Relaxed structures: La4GeTe3

In La4GeTe3, one Ge atom in 4 was replaced by Al or As. All runs used one cell of 32 atoms, in which the atoms and the lattice relaxed.

La4GeTe3 (Cmmm), relaxed in rev-vdW-DF2 (CP2K):
{"group": "Cmmm", "cell": {"a": 9.178, "b": 12.902, "c": 4.53}, "sites": [["Ge", "2c", 0, 0.5, 0.5], ["La", "4g", 0.2304, 0.5, 0], ["La", "4j", 0, 0.2622, 0.5], ["Te", "2d", 0, 0, 0.5], ["Te", "4e", 0.25, 0.25, 0]]}

Al substituting for Ge in La4GeTe3 (Cmmm), 1 in 4, relaxed in r2SCAN (our DFT code):
{"group": "Immm", "cell": {"a": 9.19, "b": 12.939, "c": 18.215}, "sites": [["Al", "2d", 0, 0.5, 0], ["Ge", "2b", 0, 0.5, 0.5], ["Ge", "4j", 0, 0.5, 0.2507], ["La", "4g", 0, 0.2584, 0], ["La", "4h", 0, 0.262, 0.5], ["La", "8l", 0, 0.2632, 0.2499], ["La", "8m", 0.2286, 0.5, 0.3753], ["La", "8m", 0.2342, 0.5, 0.1267], ["Te", "2a", 0, 0, 0], ["Te", "2c", 0, 0, 0.5], ["Te", "4i", 0, 0, 0.2483], ["Te", "16o", 0.2494, 0.2503, 0.3748]]}

Al substituting for Ge in La4GeTe3 (Cmmm), 1 in 4, relaxed in PBEsol (our DFT code):
{"group": "Immm", "cell": {"a": 9.022, "b": 12.717, "c": 17.939}, "sites": [["Al", "2d", 0, 0.5, 0], ["Ge", "2b", 0, 0.5, 0.5], ["Ge", "4j", 0, 0.5, 0.2503], ["La", "4g", 0, 0.2552, 0], ["La", "4h", 0, 0.2599, 0.5], ["La", "8l", 0, 0.2612, 0.2502], ["La", "8m", 0.2309, 0.5, 0.3754], ["La", "8m", 0.2377, 0.5, 0.1274], ["Te", "2a", 0, 0, 0], ["Te", "2c", 0, 0, 0.5], ["Te", "4i", 0, 0, 0.2479], ["Te", "16o", 0.2498, 0.2502, 0.3749]]}

Al substituting for Ge in La4GeTe3 (Cmmm), 1 in 4, relaxed in rev-vdW-DF2 (CP2K):
{"group": "Immm", "cell": {"a": 9.18, "b": 12.913, "c": 18.168}, "sites": [["Al", "2d", 0, 0.5, 0], ["Ge", "2b", 0, 0.5, 0.5], ["Ge", "4j", 0, 0.5, 0.2502], ["La", "4g", 0, 0.2581, 0], ["La", "4h", 0, 0.2615, 0.5], ["La", "8l", 0, 0.2625, 0.2502], ["La", "8m", 0.2299, 0.5, 0.3752], ["La", "8m", 0.2352, 0.5, 0.1265], ["Te", "2a", 0, 0, 0], ["Te", "2c", 0, 0, 0.5], ["Te", "4i", 0, 0, 0.2486], ["Te", "16o", 0.2497, 0.2503, 0.3748]]}

As substituting for Ge in La4GeTe3 (Cmmm), 1 in 4, relaxed in r2SCAN (our DFT code):
{"group": "Immm", "cell": {"a": 9.184, "b": 12.9, "c": 18.116}, "sites": [["As", "2d", 0, 0.5, 0], ["Ge", "2b", 0, 0.5, 0.5], ["Ge", "4j", 0, 0.5, 0.2494], ["La", "4g", 0, 0.2621, 0], ["La", "4h", 0, 0.2628, 0.5], ["La", "8l", 0, 0.2626, 0.25], ["La", "8m", 0.2285, 0.5, 0.1257], ["La", "8m", 0.2287, 0.5, 0.3749], ["Te", "2a", 0, 0, 0], ["Te", "2c", 0, 0, 0.5], ["Te", "4i", 0, 0, 0.2503], ["Te", "16o", 0.2498, 0.2502, 0.1249]]}

As substituting for Ge in La4GeTe3 (Cmmm), 1 in 4, relaxed in PBEsol (our DFT code):
{"group": "Immm", "cell": {"a": 9.029, "b": 12.691, "c": 17.832}, "sites": [["As", "2d", 0, 0.5, 0], ["Ge", "2b", 0, 0.5, 0.5], ["Ge", "4j", 0, 0.5, 0.2494], ["La", "4g", 0, 0.2609, 0], ["La", "4h", 0, 0.2609, 0.5], ["La", "8l", 0, 0.2606, 0.25], ["La", "8m", 0.2308, 0.5, 0.1251], ["La", "8m", 0.2315, 0.5, 0.3749], ["Te", "2a", 0, 0, 0], ["Te", "2c", 0, 0, 0.5], ["Te", "4i", 0, 0, 0.2503], ["Te", "16o", 0.2499, 0.2501, 0.1249]]}

As substituting for Ge in La4GeTe3 (Cmmm), 1 in 4, relaxed in rev-vdW-DF2 (CP2K):
{"group": "Immm", "cell": {"a": 9.183, "b": 12.886, "c": 18.072}, "sites": [["As", "2d", 0, 0.5, 0], ["Ge", "2b", 0, 0.5, 0.5], ["Ge", "4j", 0, 0.5, 0.2496], ["La", "4g", 0, 0.2627, 0], ["La", "4h", 0, 0.2625, 0.5], ["La", "8l", 0, 0.2622, 0.25], ["La", "8m", 0.2288, 0.5, 0.1252], ["La", "8m", 0.2302, 0.5, 0.3749], ["Te", "2a", 0, 0, 0], ["Te", "2c", 0, 0, 0.5], ["Te", "4i", 0, 0, 0.2505], ["Te", "16o", 0.2498, 0.2502, 0.1249]]}
